Computed properties of RuCo2IrRh2Al6 (Pmm2)

This crystal was built from RuCo2Ni3Al6 (Pmm2; itself made from NiAl by substitution) by replacing 66.7% of the Ni by Rh in an ordered pattern, then replacing Ni by Ir.

How was it computed?
r2SCAN: meta-GGA DFT (our DFT code), gave the structure
HSE06: hybrid DFT (our DFT code), relaxed for itself
PBEsol: plane-wave DFT (our DFT code), relaxed for itself

Computing times, on virtual CPUs of a shared AMD EPYC server
Method | k-points | One run
r2SCAN (our DFT code) | 10×5×4 | 98 s on 1 CPU
r2SCAN (VASP) | 10×5×4 | not given
PBEsol (our DFT code) | 10×5×4 | 54 s on 1 CPU
r2SCAN+rVV10 (our DFT code) | 10×5×4 | 58 s on 1 CPU
TM (VASP) | 10×5×4 | not given
HSE06 (our DFT code) | 10×5×4 | 89 s on 6 CPUs
HSEsol (our DFT code) | 10×5×4 | 84 s on 6 CPUs
One run is the wall time to compute the 12-atom cell from scratch, at fixed geometry with those k-points, plus any analysis of its bands, orbitals and charges, which differs between methods.

The properties listed below are for a state with no moment on Co. HSE06 tends to make a metal's bands too wide and its moments too large, so a GGA is often nearer to measurement. The density of states is a broadened average over interpolated bands, and can be 20% or more from the value at the Fermi level itself.

Where are the atoms?
The crystal is orthorhombic (Pmm2). Its primitive cell in extended XYZ format, in Å:
12
Lattice="2.9421 0 0 0 5.8468 0 0 0 8.8155" pbc="T T T"
Al 1.471 4.382 7.268
Al 1.471 1.465 7.268
Al 1.471 4.328 4.439
Al 1.471 1.518 4.439
Al 1.471 4.354 1.518
Al 1.471 1.493 1.518
Co 0 2.923 5.86
Co 0 2.923 2.965
Ir 0 0 0.016
Rh 0 2.923 8.808
Rh 0 0 2.948
Ru 0 0 5.844

What does the calculation predict?
Property | Method and value
Formation energy (eV/atom) | r2SCAN gives −0.878, HSE06 gives −0.968, PBEsol gives −0.843
Volume per atom (Å³) | r2SCAN gives 12.64, HSE06 gives 12.51, PBEsol gives 12.58
Density of states within 0.4 eV of E_F (states/eV per atom) | r2SCAN gives 0.26, HSE06 gives 0.13, PBEsol gives 0.31

It has no band gap in r2SCAN. It has none in HSE06 or HSEsol either.

What is known of its stability?
At 0 K, the machine-learned potential PET-OMat-S finds no imaginary vibration in a supercell of 24 atoms.